Relaxed structures: Hf2Ta2WC5

In Hf2Ta2WC5, one W atom in 4 was replaced by V, Cr or Mo. All runs used one cell of 40 atoms, in which the atoms and the lattice relaxed.

Hf2Ta2WC5 (R-3m), relaxed in r2SCAN:
{"group": "R-3m", "cell": {"a": 3.193, "c": 38.915}, "sites": [["C", "3b", 0, 0, 0.5], ["C", "6c", 0, 0, 0.0963], ["C", "6c", 0, 0, 0.3019], ["Hf", "6c", 0, 0, 0.2011], ["Ta", "6c", 0, 0, 0.3972], ["W", "3a", 0, 0, 0]]}

Hf2Ta2WC5 (R-3m), relaxed in PBEsol:
{"group": "R-3m", "cell": {"a": 3.174, "c": 38.711}, "sites": [["C", "3b", 0, 0, 0.5], ["C", "6c", 0, 0, 0.0964], ["C", "6c", 0, 0, 0.302], ["Hf", "6c", 0, 0, 0.2011], ["Ta", "6c", 0, 0, 0.3973], ["W", "3a", 0, 0, 0]]}

V substituting for W in Hf2Ta2WC5 (R-3m), 1 in 4, relaxed in r2SCAN:
{"group": "R-3m", "cell": {"a": 6.38, "c": 38.787}, "sites": [["C", "3b", 0, 0, 0.5], ["C", "6c", 0, 0, 0.0962], ["C", "6c", 0, 0, 0.3019], ["C", "9d", 0, 0.5, 0.5], ["C", "18h", 0.0006, 0.5003, 0.0961], ["C", "18h", 0.0029, 0.5015, 0.6977], ["Hf", "6c", 0, 0, 0.2014], ["Hf", "18h", 0.0001, 0.5, 0.7988], ["Ta", "6c", 0, 0, 0.3972], ["Ta", "18h", 0.0023, 0.5011, 0.6034], ["V", "3a", 0, 0, 0], ["W", "9e", 0, 0.5, 0]]}

V substituting for W in Hf2Ta2WC5 (R-3m), 1 in 4, relaxed in PBEsol:
{"group": "R-3m", "cell": {"a": 6.341, "c": 38.583}, "sites": [["C", "3b", 0, 0, 0.5], ["C", "6c", 0, 0, 0.0963], ["C", "6c", 0, 0, 0.302], ["C", "9d", 0, 0.5, 0.5], ["C", "18h", 0.0006, 0.5003, 0.0962], ["C", "18h", 0.0035, 0.5018, 0.6975], ["Hf", "6c", 0, 0, 0.2014], ["Hf", "18h", 0.0001, 0.5, 0.7988], ["Ta", "6c", 0, 0, 0.3972], ["Ta", "18h", 0.0021, 0.5011, 0.6032], ["V", "3a", 0, 0, 0], ["W", "9e", 0, 0.5, 0]]}

Cr substituting for W in Hf2Ta2WC5 (R-3m), 1 in 4, spin-polarized, relaxed in r2SCAN:
{"group": "R-3m", "cell": {"a": 6.392, "c": 38.716}, "sites": [["C", "3b", 0, 0, 0.5], ["C", "6c", 0, 0, 0.0963], ["C", "6c", 0, 0, 0.3019], ["C", "9d", 0, 0.5, 0.5], ["C", "18h", 0.0004, 0.5002, 0.0961], ["C", "18h", 0.0047, 0.5023, 0.6976], ["Cr", "3a", 0, 0, 0], ["Hf", "6c", 0, 0, 0.2015], ["Hf", "18h", 0.0001, 0.5001, 0.2013], ["Ta", "6c", 0, 0, 0.397], ["Ta", "18h", 0.0022, 0.5011, 0.6034], ["W", "9e", 0, 0.5, 0]]}

Cr substituting for W in Hf2Ta2WC5 (R-3m), 1 in 4, spin-polarized, relaxed in PBEsol:
{"group": "R-3m", "cell": {"a": 6.347, "c": 38.524}, "sites": [["C", "3b", 0, 0, 0.5], ["C", "6c", 0, 0, 0.0963], ["C", "6c", 0, 0, 0.3019], ["C", "9d", 0, 0.5, 0.5], ["C", "18h", 0.0007, 0.5004, 0.0961], ["C", "18h", 0.005, 0.5025, 0.6973], ["Cr", "3a", 0, 0, 0], ["Hf", "6c", 0, 0, 0.2015], ["Hf", "18h", 0.0001, 0.5001, 0.7987], ["Ta", "6c", 0, 0, 0.3974], ["Ta", "18h", 0.0024, 0.5012, 0.6034], ["W", "9e", 0, 0.5, 0]]}

Mo substituting for W in Hf2Ta2WC5 (R-3m), 1 in 4, relaxed in r2SCAN:
{"group": "R-3m", "cell": {"a": 6.386, "c": 38.921}, "sites": [["C", "3b", 0, 0, 0.5], ["C", "6c", 0, 0, 0.0963], ["C", "6c", 0, 0, 0.3019], ["C", "9d", 0, 0.5, 0.5], ["C", "18h", 0, 0.5, 0.9037], ["C", "18h", 0.0032, 0.5016, 0.3017], ["Hf", "6c", 0, 0, 0.2012], ["Hf", "18h", 0.0003, 0.5001, 0.799], ["Mo", "3a", 0, 0, 0], ["Ta", "6c", 0, 0, 0.3979], ["Ta", "18h", 0.0013, 0.5006, 0.603], ["W", "9e", 0, 0.5, 0]]}

Mo substituting for W in Hf2Ta2WC5 (R-3m), 1 in 4, relaxed in PBEsol:
{"group": "R-3m", "cell": {"a": 6.348, "c": 38.708}, "sites": [["C", "3b", 0, 0, 0.5], ["C", "6c", 0, 0, 0.0964], ["C", "6c", 0, 0, 0.3019], ["C", "9d", 0, 0.5, 0.5], ["C", "18h", 0, 0.5, 0.9036], ["C", "18h", 0.0025, 0.5013, 0.3018], ["Hf", "6c", 0, 0, 0.2012], ["Hf", "18h", 0.0002, 0.5001, 0.7989], ["Mo", "3a", 0, 0, 0], ["Ta", "6c", 0, 0, 0.3978], ["Ta", "18h", 0.0011, 0.5005, 0.6029], ["W", "9e", 0, 0.5, 0]]}
